Tetragonal LaIn2O4I from first principles

LaIn2O4I was derived from LaBi2O4I (P4/mmm) by replacing Bi by Sb, then replacing Sb by In.

r2SCAN: meta-GGA DFT (our DFT code), gave the structure
HSE06: hybrid DFT (our DFT code), relaxed for itself
PBEsol: plane-wave DFT (our DFT code), relaxed for itself
B3LYP+SOC: hybrid DFT (our DFT code), relaxed for itself

Computing times, on virtual CPUs of a shared AMD EPYC server
Method | k-points | One run
r2SCAN (our DFT code) | 9×9×4 | 44 s on 1 CPU
r2SCAN (VASP) | 9×9×4 | not given
PBEsol (our DFT code) | 9×9×4 | 36 s on 1 CPU
r2SCAN+D3(BJ)-ATM (our DFT code) | 9×9×4 | 27 s on 1 CPU
mBEEF (VASP) | 9×9×4 | not given
HSE06 (our DFT code) | 9×9×4 | 38 s on 6 CPUs
B3LYP+SOC (our DFT code) | 4×4×2 | 3.1 min on 2 CPUs
One run is the wall time to compute the 8-atom cell from scratch, at fixed geometry with those k-points, plus any analysis of its bands, orbitals and charges, which differs between methods. Semilocal runs correct the energies, forces and stresses of B3LYP+SOC (our DFT code) for a coarse k-mesh, and a single run's time leaves them out.

A machine-learned potential finds that this structure, once disturbed, distorts and gains at least 115 meV per atom. The formation energy's elemental references include the I2 molecule. B3LYP is a global hybrid with parameters that were fitted to molecules.

The crystal is tetragonal (P4/mmm). Its primitive cell in extended XYZ format, in Å:
8
Lattice="3.9917 0 0 0 3.9917 0 0 0 9.2647" pbc="T T T"
O 0 1.996 1.518
O 0 1.996 7.747
O 1.996 0 1.518
O 1.996 0 7.747
I 0 0 4.632
La 0 0 0
In 1.996 1.996 2.266
In 1.996 1.996 6.999

In has 4 I at 3.68 and 4 O at 2.13 Å.

Property | r2SCAN | HSE06 | PBEsol | B3LYP+SOC
Band gap (eV) | 0.41 | 0.80 | 0.00 | 0.72
Formation energy (eV/atom) | −2.005 | −1.820 | −1.825 | n/a
Volume per atom (Å³) | 18.45 | 18.41 | 18.04 | 19.32
Harmonic-mean electron mass (m_e) | 0.145 | 0.168 | n/a | n/a
Harmonic-mean hole mass (m_e) | 0.77 | 0.72 | n/a | n/a
Highest TO phonon at Γ (cm⁻¹) | 518 | 527 | 503 | n/a

In r2SCAN the gap is indirect; the valence edge is mainly I p.

At 0 K, r2SCAN finds it unstable, with imaginary vibration at the zone centre (down to 65i cm⁻¹).